Relaxed structures: GdCl3

A uniaxial stress strained GdCl3 along [0001]. Positive strain is tensile. The atoms and the rest of the lattice relaxed, so that the only stress is the imposed one.

GdCl3 (P63/m), -1% uniaxial strain along [0001], spin-polarized, relaxed in PBEsol (VASP):
{"group": "P6_3/m", "cell": {"a": 7.357, "c": 4.004}, "sites": [["Cl", "6h", 0.0884, 0.3902, 0.75], ["Gd", "2c", "1/3", "2/3", 0.25]]}

GdCl3 (P63/m), +1% uniaxial strain along [0001], spin-polarized, relaxed in PBEsol (VASP):
{"group": "P6_3/m", "cell": {"a": 7.282, "c": 4.085}, "sites": [["Cl", "6h", 0.0871, 0.3896, 0.75], ["Gd", "2c", "1/3", "2/3", 0.25]]}

GdCl3 (P63/m), +2% uniaxial strain along [0001], spin-polarized, relaxed in PBEsol (VASP):
{"group": "P6_3/m", "cell": {"a": 7.246, "c": 4.126}, "sites": [["Cl", "6h", 0.0865, 0.3892, 0.75], ["Gd", "2c", "1/3", "2/3", 0.25]]}

GdCl3 (P63/m), +2% uniaxial strain along [0001], other dimensions held, spin-polarized, relaxed in PBEsol (VASP):
{"group": "P6_3/m", "cell": {"a": 7.319, "c": 4.126}, "sites": [["Cl", "6h", 0.0874, 0.3918, 0.75], ["Gd", "2c", "1/3", "2/3", 0.25]]}
